Crystal record: Y2NiAs2 (P63/mmc)

The starting structure is a calculated one from the Open Quantum Materials Database.

The geometry is from r2SCAN (our DFT code, 500 eV cutoff) under symmetry constraints. Values from PBEsol (our DFT code) and the machine-learned potential PET-OMat-S follow a separate relaxation.

Computing times, on virtual CPUs of a shared AMD EPYC server
Method | k-points | One run
r2SCAN (our DFT code) | 9×9×2 | 43 s on 1 CPU
r2SCAN (VASP) | 9×9×2 | not given
PBEsol (our DFT code) | 9×9×2 | 29 s on 1 CPU
r2SCAN+rVV10 (our DFT code) | 9×9×2 | 29 s on 1 CPU
HSE06 (our DFT code) | 9×9×2 | 69 s on 6 CPUs
HSE03 (our DFT code) | 9×9×2 | 68 s on 6 CPUs
PET-OMat-S | n/a | under 1 s on 1 CPU
PBEsol+DMFT (w2dynamics) | 10×10×2 | not given
One run is the wall time to compute the 10-atom cell from scratch, at fixed geometry with those k-points, plus any analysis of its bands, orbitals and charges, which differs between methods. DMFT's k-points and times are for primitive cells, which can have fewer atoms, and one run covers its bands and all the iterations of its loop.

The properties listed below are for a state with no moment on Ni. The density of states is a broadened average over interpolated bands, and can be 20% or more from the value at the Fermi level itself.

Formation energy (eV/atom): r2SCAN gives −1.437, PBEsol gives −1.300, PET-OMat-S gives −1.257
Volume per atom (Å³): r2SCAN gives 20.63, PBEsol gives 20.01, PET-OMat-S gives 20.78
Bulk modulus (GPa): PBEsol gives 103, PET-OMat-S gives 92
Density of states at E_F (states/eV per atom): r2SCAN gives 0.24, PBEsol gives 0.29
Shear modulus (GPa): PBEsol gives 54, PET-OMat-S gives 50
Debye temperature from elasticity (K): PBEsol gives 356, PET-OMat-S gives 342
Highest phonon at Γ (cm⁻¹): PBEsol gives 262, PET-OMat-S gives 250

It has no band gap in r2SCAN, and the states at the Fermi level are mainly Y d and Ni d. It has none in HSE06 or HSE03 either. Dynamical mean-field theory (PBEsol+DMFT in w2dynamics; U = 8.5 eV and J = 0.93 eV on Ni d; a static U of 2 eV on As p) describes the paramagnet at 600 K. Such results depend on U and J, and some true Mott insulators stay metals. The paramagnet is a Fermi liquid. It has a mass enhancement of 1.1 and no large unscreened d moment.

At 0 K, PBEsol finds no imaginary vibration at the zone centre.

The crystal is hexagonal (P63/mmc). Its primitive cell in fractional coordinates:
a, b, c = 4.079, 4.079, 14.318 Å; α, β, γ = 90°, 90°, 120°
Ni 0 0 0.25
Ni 0 0 0.75
As 0 0 0
As 0 0 0.5
As 0.3333 0.6667 0.25
As 0.6667 0.3333 0.75
Y 0.3333 0.6667 0.6173
Y 0.6667 0.3333 0.3827
Y 0.6667 0.3333 0.1173
Y 0.3333 0.6667 0.8827